Pb2SeBr2 (R-3m)

The starting structure is a calculated one from the Alexandria database (agm005831570).

Structure relaxed by r2SCAN+rVV10 in our DFT code. Also run on that structure: the hybrid HSE06 (PySCF). Relaxed separately: rVV10 (our DFT code).

Computing times, on virtual CPUs of a shared AMD EPYC server
Method | k-points | One run
r2SCAN+rVV10 (our DFT code) | 6×6×6 | 35 s on 1 CPU
r2SCAN+rVV10 (VASP) | 6×6×6 | not given
rVV10 (our DFT code) | 6×6×6 | 24 s on 1 CPU
SCAN+rVV10 (VASP) | 6×6×6 | not given
GLLB-SC (GPAW) | 6×6×6 | not given
HISS (our DFT code) | 4×4×4 | 61 s on 1 CPU
HSE06 (PySCF) | 4×4×4 | not given
One run is the wall time to compute the 5-atom cell from scratch, at fixed geometry with those k-points, plus any analysis of its bands, orbitals and charges, which differs between methods.

Spin-orbit coupling is left out of the properties listed below, though the crystal holds Pb. The formation energy's elemental references include the Br2 molecule.

The crystal is trigonal (R-3m). Its primitive cell in JSON:
{"lattice_angstrom": [[4.3618, 0.0, 0.0], [-2.1809, -3.7774, 0.0], [0.0, 2.5183, -9.8722]], "species": ["Se", "Br", "Br", "Pb", "Pb"], "fractional": [[0.0, 0.0, 0.0], [0.7839, 0.5678, 0.3517], [0.2161, 0.4322, 0.6483], [0.6066, 0.2133, 0.8199], [0.3934, 0.7867, 0.1801]]}

Pb has 3 Br at 3.04 and 3 Se at 3.08 Å.

Property | Method and value
Band gap (eV) | r2SCAN+rVV10 gives 1.70, HSE06 gives 2.08, rVV10 gives 1.28
Formation energy (eV/atom) | r2SCAN+rVV10 gives −0.998, rVV10 gives −0.930
Volume per atom (Å³) | r2SCAN+rVV10 gives 32.53, rVV10 gives 33.31
Bulk modulus (GPa) | rVV10 gives 25
Harmonic-mean electron mass (m_e) | r2SCAN+rVV10 gives 0.285, rVV10 gives 0.252
Harmonic-mean hole mass (m_e) | r2SCAN+rVV10 gives 0.53, rVV10 gives 0.48

In r2SCAN+rVV10 the gap is direct; the valence edge is mainly Se p, Br p and Pb s; the conduction edge is mainly Pb p.

At 0 K, r2SCAN+rVV10 finds no imaginary vibration at the zone centre.